FeWCl7 (P1)

This crystal was modelled from FeTeCl7 (P1) by replacing Te by W.

r2SCAN+D3(BJ): meta-GGA DFT (VASP), gave the structure
HSE06+D3(BJ): hybrid DFT (VASP), at the r2SCAN+D3(BJ) geometry
rev-vdW-DF2: plane-wave DFT (VASP), relaxed for itself

Computing times, on virtual CPUs of a shared Intel Xeon server
Method | k-points | One run
r2SCAN+D3(BJ) (VASP) | 4×3×2 | not given
r2SCAN+D3(BJ) (GPAW) | 4×3×2 | 47 min on 8 CPUs
rev-vdW-DF2 (VASP) | 4×3×2 | not given
TPSSh (VASP) | 2×2×1 | not given
HSE06+D3(BJ) (VASP) | 2×2×1 | not given
One run is the wall time to compute the 18-atom cell from scratch, at fixed geometry with those k-points, plus any analysis of its bands, orbitals and charges, which differs between methods.

Spin-orbit coupling is left out of the properties listed below, though the crystal holds W. The spins were started parallel, and another order may lie lower.

Property | r2SCAN+D3(BJ) | HSE06+D3(BJ) | rev-vdW-DF2
Band gap (eV) | 0.09 | 0.89 | 0.00
Formation energy (eV/atom) | −1.046 | n/a | −0.901
Spin moment per atom (μB) | 0.33 | 0.33 | 0.33
Volume per atom (Å³) | 24.61 | n/a | 24.25

The r2SCAN+D3(BJ) gap is so narrow that the bands may be crossed or inverted.

At 0 K, the machine-learned potential PET-OMat-S+D3(BJ) finds no imaginary vibration in a supercell of 72 atoms.

The crystal is triclinic (P1). Its primitive cell in POSCAR format:
FeWCl7
1.0
6.143 -0.04 0.0165
0.9717 7.8415 0.1152
2.0832 0.4879 9.2002
Cl Fe W
14 2 2
Direct
0.024 0.6468 0.5191
0.1914 0.352 0.2231
0.1402 0.4918 0.886
0.2487 0.2158 0.589
0.3351 0.0809 0.9742
0.4276 0.9048 0.3117
0.4909 0.7888 0.6526
0.5347 0.6235 0.0234
0.6358 0.5087 0.3894
0.6691 0.3414 0.7588
0.7411 0.2337 0.0976
0.8354 0.0514 0.451
0.9068 0.9203 0.8189
0.9674 0.7841 0.1843
0.9728 0.006 0.0099
0.2802 0.4264 0.4314
0.44 0.3698 0.9765
0.7059 0.8031 0.4255